SnFeH (Pmma)

SnFeH was modelled from TiFeH (Pmma) by replacing Ti by Zr, then replacing Zr by Sn.

How was it computed?
PBEsol: plane-wave DFT (VASP), gave the structure
HSE06: hybrid DFT (our DFT code), at the PBEsol geometry

Computing times, on virtual CPUs of a shared AMD EPYC server
Method | k-points | One run
PBEsol (VASP) | 9×12×9 | not given
r2SCAN (our DFT code) | 9×12×9 | 90 s on 1 CPU
HSE06 (our DFT code) | 7×10×7 | 2 min on 6 CPUs
HISS (our DFT code) | 7×10×7 | 2.5 min on 6 CPUs
PBEsol+DMFT (w2dynamics) | 12×10×8 | not given
One run is the wall time to compute the 6-atom cell from scratch, at fixed geometry with those k-points, plus any analysis of its bands, orbitals and charges, which differs between methods. DMFT's k-points and times are for primitive cells, which can have fewer atoms, and one run covers its bands and all the iterations of its loop.

A machine-learned potential finds that this structure, once disturbed, distorts and gains at least 93 meV per atom. The anisotropy is the energy with the spins across an axis, as a mean over such directions, less that with them along it. Here that axis is the orthorhombic axis of 5.09 Å. It is the spin-orbit part alone, with no dipolar or shape energy, for a perfectly ordered crystal at 0 K, from the magnetic force theorem on a finer k-mesh than the one listed (in the first method, 16×20×13). In tests on 17 metals, PBEsol gave the measured sign for 16, but came within a factor of two for only 10. HSE06 tends to make a metal's bands too wide and its moments too large, so a GGA is often nearer to measurement. Bulk SnFeH was computed with parallel spins. At its relaxed geometry under PBEsol, the lower of two antiparallel starts ends about 60 meV per magnetic atom higher, and no other order was tried.

Where are the atoms?
The crystal is orthorhombic (Pmma). Its primitive cell in extended XYZ format, in Å:
6
Lattice="4.1711 0 0 0 3.254 0 0 0 5.0857" pbc="T T T"
H 2.086 1.627 0
H 0 1.627 0
Sn 3.128 0 1.469
Sn 1.043 0 3.617
Fe 3.128 1.627 3.771
Fe 1.043 1.627 1.315

What does the calculation predict?
Property | PBEsol | HSE06
Formation energy (eV/atom) | 0.220 | n/a
Spin moment per atom (μB) | 0.33 | 0.66
Volume per atom (Å³) | 11.50 | n/a
Magnetocrystalline anisotropy (positive for an easy axis), in meV/atom | 0.018 | n/a

It has no band gap in PBEsol, and the states at the Fermi level are mainly Fe d. It has none in HSE06 or HISS either. Local-orbital PBEsol in the program CP2K disagrees on the formation energy, giving 0.385 eV/atom. rVV10 in our DFT code disagrees on the volume per atom, giving 12.49 Å³. The machine-learned potential SevenNet-l3i5 has no result, as it relaxes the crystal to another structure. Dynamical mean-field theory (PBEsol+DMFT in w2dynamics; U = 6.6 eV and J = 0.82 eV on Fe d) describes the paramagnet at 600 K. Such results depend on U and J. The paramagnet is a metal whose quasiparticles are damped, so its mass enhancement is rough. It has a mass enhancement of 2.6 and unscreened d moments of up to 0.9 μB.

What is known of its stability?
At 0 K, rVV10 in our DFT code finds a vibration that is very soft or unstable. In PBEsol it is unstable against its elements.